Orthorhombic NbRuMoN3 from first principles

This crystal was built from NbWMoN3 (Amm2; itself made from WN by substitution) by replacing W by Ru.

The geometry is from r2SCAN (VASP, 520 eV cutoff) under symmetry constraints. Values from PBEsol (VASP) and the machine-learned potential SevenNet-0 follow a separate relaxation.

Computing times, on virtual CPUs of a shared Intel Xeon server
Method | k-points | One run
r2SCAN (VASP) | 12×12×12 | not given
r2SCAN (GPAW) | 12×12×12 | 16 min on 8 CPUs
PBEsol (VASP) | 12×12×12 | not given
rSCAN (GPAW) | 12×12×12 | 20 min on 8 CPUs
SevenNet-0 | n/a | under 1 s on 1 CPU
One run is the wall time to compute the 6-atom cell from scratch, at fixed geometry with those k-points, plus any analysis of its bands, orbitals and charges, which differs between methods.

A machine-learned potential finds that this structure, once disturbed, distorts and gains at least 107 meV per atom. The density of states is a broadened average over interpolated bands, and can be 20% or more from the value at the Fermi level itself.

The crystal is orthorhombic (Amm2). Its primitive cell in POSCAR format:
NbRuMoN3
1.0
0 0 -2.9051
0 -2.8048 0
-7.8597 0 1.4526
N Nb Mo Ru
3 1 1 1
Direct
0.1261 0 0.2522
0.7799 0 0.5597
0.4421 0 0.8842
0.3341 0.5 0.6683
0.6718 0.5 0.3435
0.9794 0.5 0.9588

Property | Method and value
Formation energy (eV/atom) | r2SCAN gives −0.392, PBEsol gives −0.438, SevenNet-0 gives −0.250
Volume per atom (Å³) | r2SCAN gives 10.67, PBEsol gives 10.31, SevenNet-0 gives 10.57
Density of states at E_F (states/eV per atom) | r2SCAN gives 0.50, PBEsol gives 0.56

It has no band gap in r2SCAN, and the states at the Fermi level are mainly Ru d and Mo d. Local-orbital WC in the program SIESTA disagrees on the formation energy, giving −0.605 eV/atom.

At 0 K, SevenNet-0 finds it unstable, with imaginary vibration at the zone centre (down to 170i cm⁻¹).